Relaxed structures from a DFT study of S on Sb's site in GaSb (F-43m)

They can include metastable forms and reference structures, such as a clean host or a free molecule. Learned potentials proposed many of the starting structures, and made any amorphous part.

A periodic cell (Ga27SSb26, charge +1), relaxed in r2SCAN+rVV10:
54
Lattice="9.157 0 -9.157 0 9.157 -9.157 9.157 9.157 0" pbc="T T T"
Ga 9.226 9.224 -18.252
Ga 12.156 12.158 -18.261
S 10.683 10.662 -16.793
Sb 13.726 13.721 -16.77
Sb 16.817 16.808 -16.769
Ga 12.157 9.218 -15.318
Ga 9.198 12.179 -15.302
Sb 10.666 7.649 -13.76
Sb 7.646 10.666 -13.754
Sb 13.723 10.711 -13.75
Sb 10.705 13.729 -13.741
Sb 16.788 13.747 -13.733
Sb 13.742 16.793 -13.734
Ga 6.107 6.113 -12.21
Ga 9.162 9.161 -12.203
Ga 12.213 12.215 -12.192
Sb 10.668 4.562 -10.674
Sb 7.629 7.638 -10.689
Sb 13.731 7.64 -10.677
Sb 4.56 10.665 -10.667
Sb 10.687 10.683 -10.681
Sb 16.808 10.708 -10.665
Sb 7.636 13.729 -10.679
Sb 13.742 13.747 -10.684
Sb 10.707 16.806 -10.658
Ga 9.154 6.116 -9.166
Ga 6.115 9.159 -9.157
Ga 12.203 9.16 -9.151
Ga 9.159 12.203 -9.157
Ga 15.246 12.209 -9.157
Ga 12.206 15.245 -9.152
Sb 7.639 4.567 -7.654
Sb 4.555 7.65 -7.653
Sb 10.683 7.626 -7.633
Sb 7.635 10.682 -7.631
Sb 13.731 10.683 -7.632
Sb 10.685 13.723 -7.631
Ga 6.105 6.112 -6.094
Ga 12.216 6.118 -6.103
Ga 9.165 9.159 -6.114
Ga 15.253 9.159 -6.111
Ga 6.123 12.214 -6.105
Ga 12.21 12.205 -6.103
Ga 9.164 15.246 -6.11
Sb 4.577 4.577 -4.583
Sb 7.639 7.639 -4.587
Sb 10.682 10.682 -4.583
Ga 6.104 3.064 -3.052
Ga 3.069 6.111 -3.052
Ga 6.109 9.143 -3.051
Ga 12.208 9.158 -3.064
Ga 9.158 12.212 -3.069
Ga 9.142 6.113 -3.049
Ga 6.108 6.111 -0.015

A periodic cell (Ga27SSb26, charge -1), relaxed in r2SCAN+rVV10:
54
Lattice="9.157 0 -9.157 0 9.157 -9.157 9.157 9.157 0" pbc="T T T"
S 11.195 10.246 -17.272
Sb 13.68 13.739 -16.756
Sb 16.82 16.869 -16.748
Ga 9.401 11.821 -15.625
Ga 9.147 6.105 -15.253
Ga 6.131 9.222 -15.182
Ga 15.24 12.215 -15.25
Sb 10.636 7.708 -13.762
Sb 13.663 10.711 -13.761
Sb 7.672 10.844 -13.789
Sb 10.49 13.669 -13.844
Sb 13.718 16.782 -13.767
Sb 16.767 13.753 -13.719
Ga 12.108 12.289 -12.273
Ga 9.14 3.06 -12.185
Ga 12.155 6.143 -12.176
Ga 9.068 9.227 -12.244
Ga 15.249 9.195 -12.176
Ga 15.222 15.274 -12.187
Ga 12.187 18.274 -12.224
Sb 7.64 7.631 -10.688
Sb 13.7 7.673 -10.652
Sb 4.57 10.626 -10.701
Sb 10.654 10.708 -10.708
Sb 7.566 13.749 -10.674
Sb 13.721 13.689 -10.697
Sb 10.661 16.714 -10.737
Sb 10.635 4.578 -10.615
Sb 16.818 10.72 -10.593
Ga 0.136 9.14 -9.163
Ga 6.104 9.131 -9.156
Ga 3.099 12.14 -9.199
Ga 9.131 12.224 -9.174
Ga 12.21 15.229 -9.181
Ga 6.147 3.15 -9.072
Ga 9.078 6.098 -9.072
Ga 15.247 6.145 -9.121
Ga 12.184 9.223 -9.127
Sb 4.594 7.577 -7.646
Sb 10.668 7.654 -7.626
Sb 7.606 10.699 -7.633
Sb 13.755 10.72 -7.606
Sb 10.667 13.734 -7.627
Sb 7.68 4.57 -7.46
Ga 3.067 9.128 -6.22
Ga 3.052 3.065 -6.082
Ga 6.069 6.095 -6.072
Ga 9.133 9.17 -6.096
Ga 12.113 6.079 -6.043
Sb 7.591 7.659 -4.565
Sb 10.663 10.697 -4.565
Sb 4.533 4.604 -4.524
Ga 6.078 3.03 -3.058
Ga 9.107 6.064 -3.08

A periodic cell (Ga27SSb26, atomic moments summing to 0.6 μB), relaxed in r2SCAN+rVV10:
54
Lattice="9.157 0 -9.157 0 9.157 -9.157 9.157 9.157 0" pbc="T T T"
Ga 9.243 9.23 -18.227
S 10.682 10.686 -16.79
Sb 13.711 13.717 -16.813
Sb 16.815 16.813 -16.771
Ga 12.108 9.228 -15.37
Ga 6.101 9.155 -15.252
Ga 9.197 12.112 -15.324
Ga 15.259 12.224 -15.276
Ga 12.207 15.248 -15.266
Sb 10.669 7.659 -13.767
Sb 13.703 10.697 -13.78
Sb 10.659 13.72 -13.761
Sb 7.638 10.684 -13.742
Sb 16.786 13.734 -13.736
Sb 13.732 16.775 -13.743
Ga 9.163 3.066 -12.207
Ga 6.109 6.109 -12.209
Ga 3.064 9.151 -12.216
Ga 9.151 9.158 -12.209
Ga 12.203 12.224 -12.224
Sb 10.7 4.562 -10.664
Sb 7.645 7.621 -10.681
Sb 13.73 7.638 -10.689
Sb 4.574 10.678 -10.678
Sb 10.687 10.688 -10.694
Sb 16.812 10.698 -10.659
Sb 7.63 13.732 -10.688
Sb 13.737 13.734 -10.691
Sb 10.699 16.813 -10.656
Ga 6.107 3.067 -9.154
Ga 9.164 6.094 -9.155
Ga 6.117 9.155 -9.172
Ga 12.208 9.164 -9.158
Ga 9.159 12.206 -9.163
Ga 12.214 15.251 -9.161
Ga 2.991 12.104 -9.113
Sb 4.553 7.662 -7.653
Sb 7.65 4.565 -7.621
Sb 10.688 7.63 -7.633
Sb 7.631 10.684 -7.634
Sb 13.743 10.683 -7.633
Sb 10.687 13.728 -7.633
Ga 6.087 6.116 -6.108
Ga 9.165 9.163 -6.111
Ga 12.212 12.201 -6.105
Ga 9.158 15.249 -6.105
Sb 4.574 4.582 -4.584
Sb 7.626 7.64 -4.591
Sb 10.685 10.682 -4.572
Ga 6.097 3.059 -3.059
Ga 3.052 6.116 -3.068
Ga 6.1 9.162 -3.062
Ga 9.143 6.122 -3.048
Ga 6.112 6.117 -0.014

A periodic cell (Ga27SSb26, charge -1), relaxed in r2SCAN+rVV10:
54
Lattice="9.157 0 -9.157 0 9.157 -9.157 9.157 9.157 0" pbc="T T T"
Ga 15.302 15.304 -18.295
Ga 9.309 9.275 -18.158
S 10.7 10.744 -16.774
Sb 13.722 13.721 -16.835
Sb 16.84 16.846 -16.752
Ga 12.085 9.241 -15.391
Ga 9.181 12.076 -15.312
Ga 15.249 12.225 -15.272
Ga 12.206 15.226 -15.269
Ga 9.162 6.107 -15.238
Ga 6.106 9.161 -15.223
Sb 10.683 7.682 -13.755
Sb 13.705 10.677 -13.773
Sb 10.636 13.716 -13.764
Sb 7.626 10.705 -13.707
Sb 16.796 13.721 -13.726
Sb 13.726 16.759 -13.74
Ga 9.182 3.076 -12.17
Ga 6.11 6.097 -12.204
Ga 12.199 6.133 -12.227
Ga 3.088 9.16 -12.199
Ga 9.138 9.155 -12.2
Ga 15.278 9.183 -12.195
Ga 12.203 12.228 -12.234
Ga 9.18 15.298 -12.18
Sb 7.654 7.598 -10.665
Sb 13.747 7.639 -10.683
Sb 4.61 10.702 -10.682
Sb 10.689 10.688 -10.69
Sb 13.741 13.722 -10.678
Sb 7.639 13.758 -10.679
Sb 10.744 4.569 -10.641
Sb 16.844 10.686 -10.621
Sb 10.711 16.842 -10.629
Ga 3.076 6.107 -9.152
Ga 6.123 9.152 -9.176
Ga 12.217 9.164 -9.155
Ga 9.162 12.215 -9.159
Ga 6.134 3.075 -9.131
Ga 9.174 6.073 -9.137
Ga 3.015 12.081 -9.125
Sb 7.666 4.569 -7.573
Sb 10.692 7.633 -7.623
Sb 4.563 7.682 -7.634
Sb 7.636 10.686 -7.629
Sb 13.75 10.687 -7.62
Sb 10.689 13.744 -7.625
Ga 3.056 3.054 -6.096
Ga 6.082 6.131 -6.113
Ga 9.164 9.163 -6.093
Sb 4.575 4.602 -4.578
Sb 7.63 7.637 -4.568
Sb 10.692 10.687 -4.556
Ga 6.101 3.085 -3.053

A periodic cell (Ga64SSb63, charge +1), relaxed in r2SCAN+rVV10:
128
Lattice="-12.2093 0 12.2093 0 12.2093 12.2093 -12.2093 12.2093 0" pbc="T T T"
Ga -6.106 6.103 0.004
Ga -6.105 3.053 3.054
Ga -9.153 6.101 3.056
Ga -3.038 6.092 3.063
Ga -6.119 9.173 3.06
Sb -10.705 10.712 4.546
Sb -4.578 4.579 4.579
Sb -7.63 7.633 4.579
Sb -13.708 13.715 4.55
Ga -6.104 0.002 6.104
Ga -9.155 3.052 6.104
Ga -3.037 3.058 6.09
Ga -12.205 6.103 6.102
Ga -6.102 6.107 6.108
Ga -0.01 6.092 6.093
Ga -15.261 9.157 6.103
Ga -9.149 9.173 6.089
Ga -3.057 9.152 6.108
Ga -12.21 12.207 6.116
Ga -6.119 12.2 6.09
Ga -9.155 15.261 6.12
Sb -7.63 4.579 7.631
Sb -10.681 7.633 7.628
Sb -4.578 7.63 7.631
Sb -13.737 10.683 7.632
Sb -7.63 10.684 7.632
Sb -16.787 13.739 7.631
Sb -10.683 13.735 7.635
Sb -13.735 16.788 7.631
Ga -6.119 3.058 9.172
Ga -9.146 6.091 9.171
Ga -3.056 6.106 9.154
Ga -18.315 9.157 9.157
Ga -12.206 9.157 9.156
Ga -6.101 9.151 9.153
Ga -0.007 9.174 9.174
Ga -15.261 12.211 9.157
Ga -9.155 12.206 9.159
Ga -3.035 12.201 9.174
Ga -12.212 15.262 9.158
Ga -6.106 15.256 9.159
Ga -9.162 18.311 9.159
Sb -10.703 4.552 10.707
Sb -13.738 7.636 10.68
Sb -7.631 7.633 10.684
Sb -16.786 10.683 10.681
Sb -10.683 10.684 10.683
Sb -4.577 10.683 10.682
Sb -19.869 13.716 10.711
Sb -13.735 13.736 10.683
Sb -7.631 13.736 10.684
Sb -16.789 16.788 10.683
Sb -10.684 16.787 10.684
Sb -13.736 19.843 10.683
Ga -12.212 6.115 12.205
Ga -6.119 6.09 12.201
Ga -15.262 9.157 12.212
Ga -9.156 9.157 12.208
Ga -3.034 9.175 12.204
Ga -18.303 12.207 12.208
Ga -12.21 12.208 12.208
Ga -6.105 12.205 12.205
Ga -15.26 15.262 12.207
Ga -9.158 15.259 12.21
Ga -3.069 15.261 12.207
Ga -12.213 18.311 12.205
Ga -9.158 21.348 12.209
Ga -24.35 12.276 12.274
Ga -21.426 15.201 12.264
Sb -13.712 4.554 13.713
Sb -16.79 7.633 13.737
Sb -10.683 7.632 13.735
Sb -19.871 10.711 13.713
Sb -13.735 10.684 13.735
Sb -7.63 10.685 13.734
S -22.891 13.718 13.732
Sb -16.784 13.736 13.735
Sb -10.683 13.735 13.735
Sb -4.583 13.735 13.735
Sb -13.734 16.787 13.734
Sb -7.631 16.788 13.736
Sb -16.785 19.842 13.734
Sb -10.683 19.833 13.735
Sb -19.868 16.758 13.755
Sb -13.7 22.925 13.757
Ga -21.429 12.268 15.197
Ga -24.37 15.214 15.212
Ga -9.154 6.116 15.263
Ga -12.21 9.157 15.261
Ga -6.105 9.157 15.257
Ga -15.259 12.207 15.262
Ga -9.157 12.208 15.261
Ga -3.066 12.206 15.26
Ga -18.299 15.262 15.262
Ga -12.208 15.259 15.26
Ga -15.259 18.311 15.257
Ga -12.21 21.348 15.26
Sb -13.734 7.634 16.787
Sb -16.786 10.685 16.787
Sb -10.684 10.685 16.788
Sb -13.734 13.736 16.787
Sb -7.63 13.737 16.787
Sb -19.87 13.758 16.758
Sb -22.871 16.763 16.764
Sb -16.784 16.791 16.789
Sb -10.682 16.788 16.787
Sb -19.837 19.845 16.79
Sb -13.737 19.838 16.789
Sb -16.79 22.892 16.788
Ga -9.161 9.156 18.313
Ga -12.212 12.206 18.313
Ga -15.26 15.256 18.312
Ga -18.314 18.313 18.314
Sb -13.736 10.683 19.84
Sb -16.788 13.737 19.841
Sb -10.683 13.736 19.836
Sb -19.838 16.791 19.843
Sb -13.738 16.792 19.835
Sb -22.893 19.843 19.844
Sb -16.788 19.843 19.839
Sb -19.838 22.892 19.837
Ga -12.211 15.263 21.35
Ga -9.156 12.206 21.352
Ga -15.262 18.313 21.365
Sb -13.705 13.76 22.922
Sb -16.792 16.792 22.89
Sb -19.839 19.838 22.89
Sb -22.87 22.923 22.924

A periodic cell (Ga64SSb63, atomic moments summing to 0.6 μB), relaxed in r2SCAN+rVV10:
128
Lattice="-12.2093 0 12.2093 0 12.2093 12.2093 -12.2093 12.2093 0" pbc="T T T"
Ga -3.056 3.061 0.01
Ga -6.106 6.104 0
Ga -3.066 0.001 3.065
Ga -6.105 3.052 3.058
Ga -3.042 6.096 3.054
Sb -10.709 10.721 4.543
Sb -4.575 4.578 4.581
Sb -7.635 7.634 4.575
Sb -13.727 13.729 4.563
Ga -9.152 3.051 6.105
Ga -12.209 6.104 6.104
Ga -6.105 6.106 6.105
Ga -15.263 9.159 6.105
Ga -9.16 9.183 6.081
Ga -3.055 9.162 6.107
Ga -18.311 12.208 6.109
Ga -12.219 12.215 6.113
Ga -15.252 15.26 6.101
Ga -9.171 15.274 6.107
Ga -12.207 18.302 6.098
Sb -7.629 4.578 7.635
Sb -10.683 7.641 7.628
Sb -4.577 7.631 7.632
Sb -13.737 10.684 7.633
Sb -7.636 10.694 7.631
Sb -16.79 13.741 7.629
Sb -10.685 13.737 7.636
Sb -13.737 16.791 7.63
Ga -9.145 0.002 9.146
Ga -12.2 3.061 9.156
Ga -15.261 6.106 9.157
Ga -9.156 6.094 9.169
Ga -18.313 9.159 9.155
Ga -12.211 9.158 9.16
Ga -6.102 9.161 9.154
Ga -15.265 12.211 9.153
Ga -9.161 12.212 9.163
Ga -3.03 12.213 9.18
Ga -18.318 15.261 9.167
Ga -12.213 15.263 9.157
Ga -6.11 15.264 9.158
Ga -15.259 18.316 9.161
Ga -9.162 18.315 9.153
Ga -12.206 21.387 9.183
Sb -10.679 4.549 10.721
Sb -13.734 7.629 10.683
Sb -7.628 7.634 10.686
Sb -16.785 10.684 10.682
Sb -10.686 10.685 10.686
Sb -4.578 10.689 10.691
Sb -19.855 13.732 10.693
Sb -13.737 13.735 10.68
Sb -7.633 13.74 10.687
Sb -16.789 16.79 10.684
Sb -10.683 16.789 10.681
Sb -13.731 19.844 10.689
Ga -12.206 6.106 12.213
Ga -15.257 9.157 12.206
Ga -9.155 9.16 12.209
Ga -18.304 12.216 12.197
Ga -12.211 12.212 12.208
Ga -6.11 12.21 12.213
Ga -15.259 15.263 12.205
Ga -9.159 15.263 12.211
Ga -18.322 18.301 12.213
Ga -12.209 18.309 12.209
Ga -15.236 21.388 12.214
Ga -9.157 21.353 12.203
Ga -24.335 12.267 12.295
Ga -21.423 15.155 12.274
Sb -13.702 4.552 13.739
Sb -16.792 7.642 13.735
Sb -10.683 7.641 13.735
Sb -19.873 10.719 13.706
Sb -13.732 10.684 13.733
Sb -7.631 10.684 13.741
S -22.893 13.712 13.737
Sb -16.781 13.738 13.732
Sb -10.682 13.736 13.736
Sb -4.584 13.737 13.738
Sb -19.878 16.763 13.732
Sb -13.737 16.789 13.736
Sb -7.628 16.787 13.736
Sb -10.682 19.836 13.737
Sb -16.787 19.852 13.733
Sb -13.708 22.93 13.762
Ga -21.452 12.276 15.172
Ga -24.36 15.162 15.208
Ga -18.312 15.273 15.246
Ga -9.16 6.107 15.259
Ga -18.339 9.183 15.259
Ga -12.209 9.16 15.264
Ga -15.255 12.212 15.257
Ga -9.155 12.21 15.264
Ga -12.207 15.263 15.259
Ga -15.265 18.315 15.257
Ga -9.156 18.307 15.263
Ga -18.317 21.363 15.265
Ga -12.214 21.353 15.262
Sb -19.885 13.766 16.743
Sb -13.733 7.634 16.791
Sb -16.787 10.694 16.782
Sb -10.678 10.684 16.788
Sb -13.731 13.74 16.786
Sb -7.628 13.733 16.791
Sb -22.897 16.766 16.752
Sb -16.791 16.791 16.785
Sb -10.683 16.786 16.79
Sb -19.841 19.838 16.787
Sb -13.74 19.839 16.79
Sb -16.794 22.89 16.79
Ga -18.34 12.219 18.287
Ga -12.205 12.21 18.309
Ga -15.259 15.264 18.309
Ga -18.313 18.317 18.314
Ga -21.362 21.364 18.312
Sb -13.729 10.69 19.842
Sb -16.788 13.741 19.839
Sb -10.681 13.737 19.836
Sb -19.841 16.793 19.837
Sb -13.735 16.79 19.842
Sb -16.787 19.844 19.841
Sb -22.895 19.853 19.841
Sb -19.839 22.891 19.836
Sb -13.695 13.757 22.935
Sb -16.787 16.79 22.892
Sb -19.838 19.84 22.887
Sb -22.869 22.93 22.92

A periodic cell (Ga27SSb26, charge +1), relaxed in HSE06:
54
Lattice="9.157 0 -9.157 0 9.157 -9.157 9.157 9.157 0" pbc="T T T"
Ga 9.226 9.224 -18.252
Ga 12.156 12.158 -18.261
S 10.683 10.662 -16.793
Sb 13.726 13.721 -16.77
Sb 16.817 16.808 -16.769
Ga 12.157 9.218 -15.318
Ga 9.198 12.179 -15.302
Sb 10.666 7.649 -13.76
Sb 7.646 10.666 -13.754
Sb 13.723 10.711 -13.75
Sb 10.705 13.729 -13.741
Sb 16.788 13.747 -13.733
Sb 13.742 16.793 -13.734
Ga 6.107 6.113 -12.21
Ga 9.162 9.161 -12.203
Ga 12.213 12.215 -12.192
Sb 10.668 4.562 -10.674
Sb 7.629 7.638 -10.689
Sb 13.731 7.64 -10.677
Sb 4.56 10.665 -10.667
Sb 10.687 10.683 -10.681
Sb 16.808 10.708 -10.665
Sb 7.636 13.729 -10.679
Sb 13.742 13.747 -10.684
Sb 10.707 16.806 -10.658
Ga 9.154 6.116 -9.166
Ga 6.115 9.159 -9.157
Ga 12.203 9.16 -9.151
Ga 9.159 12.203 -9.157
Ga 15.246 12.209 -9.157
Ga 12.206 15.245 -9.152
Sb 7.639 4.567 -7.654
Sb 4.555 7.65 -7.653
Sb 10.683 7.626 -7.633
Sb 7.635 10.682 -7.631
Sb 13.731 10.683 -7.632
Sb 10.685 13.723 -7.631
Ga 6.105 6.112 -6.094
Ga 12.216 6.118 -6.103
Ga 9.165 9.159 -6.114
Ga 15.253 9.159 -6.111
Ga 6.123 12.214 -6.105
Ga 12.21 12.205 -6.103
Ga 9.164 15.246 -6.11
Sb 4.577 4.577 -4.583
Sb 7.639 7.639 -4.587
Sb 10.682 10.682 -4.583
Ga 6.104 3.064 -3.052
Ga 3.069 6.111 -3.052
Ga 6.109 9.143 -3.051
Ga 12.208 9.158 -3.064
Ga 9.158 12.212 -3.069
Ga 9.142 6.113 -3.049
Ga 6.108 6.111 -0.015

A periodic cell (Ga27SSb26, net moment 1 μB), relaxed in HSE06:
54
Lattice="9.157 0 -9.157 0 9.157 -9.157 9.157 9.157 0" pbc="T T T"
Ga 9.243 9.23 -18.227
S 10.682 10.686 -16.79
Sb 13.711 13.717 -16.813
Sb 16.815 16.813 -16.771
Ga 12.108 9.228 -15.37
Ga 6.101 9.155 -15.252
Ga 9.197 12.112 -15.324
Ga 15.259 12.224 -15.276
Ga 12.207 15.248 -15.266
Sb 10.669 7.659 -13.767
Sb 13.703 10.697 -13.78
Sb 10.659 13.72 -13.761
Sb 7.638 10.684 -13.742
Sb 16.786 13.734 -13.736
Sb 13.732 16.775 -13.743
Ga 9.163 3.066 -12.207
Ga 6.109 6.109 -12.209
Ga 3.064 9.151 -12.216
Ga 9.151 9.158 -12.209
Ga 12.203 12.224 -12.224
Sb 10.7 4.562 -10.664
Sb 7.645 7.621 -10.681
Sb 13.73 7.638 -10.689
Sb 4.574 10.678 -10.678
Sb 10.687 10.688 -10.694
Sb 16.812 10.698 -10.659
Sb 7.63 13.732 -10.688
Sb 13.737 13.734 -10.691
Sb 10.699 16.813 -10.656
Ga 6.107 3.067 -9.154
Ga 9.164 6.094 -9.155
Ga 6.117 9.155 -9.172
Ga 12.208 9.164 -9.158
Ga 9.159 12.206 -9.163
Ga 12.214 15.251 -9.161
Ga 2.991 12.104 -9.113
Sb 4.553 7.662 -7.653
Sb 7.65 4.565 -7.621
Sb 10.688 7.63 -7.633
Sb 7.631 10.684 -7.634
Sb 13.743 10.683 -7.633
Sb 10.687 13.728 -7.633
Ga 6.087 6.116 -6.108
Ga 9.165 9.163 -6.111
Ga 12.212 12.201 -6.105
Ga 9.158 15.249 -6.105
Sb 4.574 4.582 -4.584
Sb 7.626 7.64 -4.591
Sb 10.685 10.682 -4.572
Ga 6.097 3.059 -3.059
Ga 3.052 6.116 -3.068
Ga 6.1 9.162 -3.062
Ga 9.143 6.122 -3.048
Ga 6.112 6.117 -0.014

A periodic cell (Ga27SSb26, charge -1), relaxed in HSE06:
54
Lattice="9.157 0 -9.157 0 9.157 -9.157 9.157 9.157 0" pbc="T T T"
S 11.175 10.265 -17.258
Sb 13.683 13.738 -16.76
Sb 16.826 16.869 -16.747
Ga 9.394 11.8 -15.618
Ga 15.245 12.218 -15.258
Ga 18.306 15.262 -15.256
Ga 6.127 9.22 -15.184
Sb 10.496 13.662 -13.852
Sb 10.641 7.708 -13.772
Sb 13.674 10.714 -13.762
Sb 7.643 10.841 -13.756
Sb 13.719 16.778 -13.76
Sb 16.77 13.748 -13.723
Ga 12.114 12.286 -12.272
Ga 9.15 3.064 -12.194
Ga 12.154 6.15 -12.181
Ga 9.072 9.224 -12.241
Ga 15.248 9.198 -12.179
Ga 15.228 15.269 -12.193
Sb 7.632 7.629 -10.687
Sb 13.71 7.669 -10.658
Sb 4.57 10.629 -10.699
Sb 10.655 10.709 -10.702
Sb 13.724 13.693 -10.697
Sb 7.571 13.754 -10.668
Sb 10.667 16.724 -10.728
Sb 10.641 4.577 -10.617
Sb 16.82 10.725 -10.607
Ga 6.103 9.134 -9.154
Ga 0.134 9.158 -9.159
Ga 3.091 12.136 -9.193
Ga 9.126 12.223 -9.168
Ga 12.205 15.228 -9.18
Ga 6.145 3.141 -9.076
Ga 9.085 6.1 -9.079
Ga 15.251 6.151 -9.118
Ga 12.187 9.214 -9.137
Sb 4.59 7.58 -7.653
Sb 10.669 7.658 -7.625
Sb 7.609 10.689 -7.63
Sb 13.745 10.714 -7.607
Sb 10.665 13.733 -7.629
Sb 7.688 4.56 -7.464
Ga 3.066 9.146 -6.227
Ga 3.043 3.066 -6.083
Ga 6.072 6.095 -6.079
Ga 12.118 6.08 -6.052
Ga 9.13 9.162 -6.091
Sb 7.589 7.652 -4.556
Sb 10.666 10.687 -4.567
Sb 4.53 4.608 -4.528
Ga 9.118 6.064 -3.079
Ga 12.187 9.119 -3.066
Ga 6.058 3.037 -3.035

A periodic cell (Ga27SSb26, charge +1), relaxed in DD-RSH-CAM:
54
Lattice="9.157 0 -9.157 0 9.157 -9.157 9.157 9.157 0" pbc="T T T"
Ga 9.226 9.224 -18.252
Ga 12.156 12.158 -18.261
S 10.683 10.662 -16.793
Sb 13.726 13.721 -16.77
Sb 16.817 16.808 -16.769
Ga 12.157 9.218 -15.318
Ga 9.198 12.179 -15.302
Sb 10.666 7.649 -13.76
Sb 7.646 10.666 -13.754
Sb 13.723 10.711 -13.75
Sb 10.705 13.729 -13.741
Sb 16.788 13.747 -13.733
Sb 13.742 16.793 -13.734
Ga 6.107 6.113 -12.21
Ga 9.162 9.161 -12.203
Ga 12.213 12.215 -12.192
Sb 10.668 4.562 -10.674
Sb 7.629 7.638 -10.689
Sb 13.731 7.64 -10.677
Sb 4.56 10.665 -10.667
Sb 10.687 10.683 -10.681
Sb 16.808 10.708 -10.665
Sb 7.636 13.729 -10.679
Sb 13.742 13.747 -10.684
Sb 10.707 16.806 -10.658
Ga 9.154 6.116 -9.166
Ga 6.115 9.159 -9.157
Ga 12.203 9.16 -9.151
Ga 9.159 12.203 -9.157
Ga 15.246 12.209 -9.157
Ga 12.206 15.245 -9.152
Sb 7.639 4.567 -7.654
Sb 4.555 7.65 -7.653
Sb 10.683 7.626 -7.633
Sb 7.635 10.682 -7.631
Sb 13.731 10.683 -7.632
Sb 10.685 13.723 -7.631
Ga 6.105 6.112 -6.094
Ga 12.216 6.118 -6.103
Ga 9.165 9.159 -6.114
Ga 15.253 9.159 -6.111
Ga 6.123 12.214 -6.105
Ga 12.21 12.205 -6.103
Ga 9.164 15.246 -6.11
Sb 4.577 4.577 -4.583
Sb 7.639 7.639 -4.587
Sb 10.682 10.682 -4.583
Ga 6.104 3.064 -3.052
Ga 3.069 6.111 -3.052
Ga 6.109 9.143 -3.051
Ga 12.208 9.158 -3.064
Ga 9.158 12.212 -3.069
Ga 9.142 6.113 -3.049
Ga 6.108 6.111 -0.015

A periodic cell (Ga27SSb26, net moment 1 μB), relaxed in DD-RSH-CAM:
54
Lattice="9.157 0 -9.157 0 9.157 -9.157 9.157 9.157 0" pbc="T T T"
Ga 9.243 9.23 -18.227
S 10.682 10.686 -16.79
Sb 13.711 13.717 -16.813
Sb 16.815 16.813 -16.771
Ga 12.108 9.228 -15.37
Ga 6.101 9.155 -15.252
Ga 9.197 12.112 -15.324
Ga 15.259 12.224 -15.276
Ga 12.207 15.248 -15.266
Sb 10.669 7.659 -13.767
Sb 13.703 10.697 -13.78
Sb 10.659 13.72 -13.761
Sb 7.638 10.684 -13.742
Sb 16.786 13.734 -13.736
Sb 13.732 16.775 -13.743
Ga 9.163 3.066 -12.207
Ga 6.109 6.109 -12.209
Ga 3.064 9.151 -12.216
Ga 9.151 9.158 -12.209
Ga 12.203 12.224 -12.224
Sb 10.7 4.562 -10.664
Sb 7.645 7.621 -10.681
Sb 13.73 7.638 -10.689
Sb 4.574 10.678 -10.678
Sb 10.687 10.688 -10.694
Sb 16.812 10.698 -10.659
Sb 7.63 13.732 -10.688
Sb 13.737 13.734 -10.691
Sb 10.699 16.813 -10.656
Ga 6.107 3.067 -9.154
Ga 9.164 6.094 -9.155
Ga 6.117 9.155 -9.172
Ga 12.208 9.164 -9.158
Ga 9.159 12.206 -9.163
Ga 12.214 15.251 -9.161
Ga 2.991 12.104 -9.113
Sb 4.553 7.662 -7.653
Sb 7.65 4.565 -7.621
Sb 10.688 7.63 -7.633
Sb 7.631 10.684 -7.634
Sb 13.743 10.683 -7.633
Sb 10.687 13.728 -7.633
Ga 6.087 6.116 -6.108
Ga 9.165 9.163 -6.111
Ga 12.212 12.201 -6.105
Ga 9.158 15.249 -6.105
Sb 4.574 4.582 -4.584
Sb 7.626 7.64 -4.591
Sb 10.685 10.682 -4.572
Ga 6.097 3.059 -3.059
Ga 3.052 6.116 -3.068
Ga 6.1 9.162 -3.062
Ga 9.143 6.122 -3.048
Ga 6.112 6.117 -0.014

A periodic cell (Ga27SSb26, charge -1), relaxed in DD-RSH-CAM:
54
Lattice="9.157 0 -9.157 0 9.157 -9.157 9.157 9.157 0" pbc="T T T"
S 11.182 10.263 -17.262
Sb 13.68 13.74 -16.758
Sb 16.826 16.874 -16.747
Ga 9.414 11.779 -15.643
Ga 9.149 6.106 -15.256
Ga 15.244 12.219 -15.257
Ga 6.133 9.226 -15.18
Sb 10.477 13.645 -13.87
Sb 10.64 7.713 -13.772
Sb 13.67 10.713 -13.761
Sb 7.659 10.86 -13.773
Sb 13.719 16.778 -13.765
Sb 16.769 13.749 -13.722
Ga 12.108 12.291 -12.28
Ga 9.149 3.064 -12.192
Ga 12.148 6.152 -12.179
Ga 9.068 9.229 -12.246
Ga 15.247 9.203 -12.177
Ga 15.225 15.27 -12.191
Ga 12.186 18.274 -12.221
Sb 7.635 7.629 -10.688
Sb 13.711 7.668 -10.659
Sb 4.566 10.632 -10.696
Sb 10.657 10.708 -10.706
Sb 13.724 13.686 -10.697
Sb 7.567 13.755 -10.667
Sb 10.661 16.724 -10.725
Sb 10.64 4.578 -10.613
Sb 16.82 10.724 -10.601
Ga 6.102 9.133 -9.154
Ga 3.085 12.14 -9.187
Ga 9.127 12.223 -9.17
Ga 12.206 15.228 -9.182
Ga 6.152 3.146 -9.07
Ga 9.082 6.096 -9.074
Ga 15.251 6.154 -9.114
Ga 0.136 9.166 -9.149
Ga 12.189 9.216 -9.138
Sb 4.587 7.581 -7.649
Sb 10.671 7.656 -7.626
Sb 7.609 10.69 -7.631
Sb 13.75 10.714 -7.608
Sb 10.666 13.733 -7.63
Sb 7.703 4.546 -7.445
Ga 3.058 9.152 -6.227
Ga 3.045 3.066 -6.084
Ga 6.074 6.091 -6.077
Ga 9.131 9.161 -6.093
Ga 12.112 6.074 -6.048
Sb 7.588 7.654 -4.555
Sb 10.667 10.687 -4.566
Sb 4.527 4.609 -4.524
Ga 9.117 6.059 -3.083
Ga 6.06 3.034 -3.037
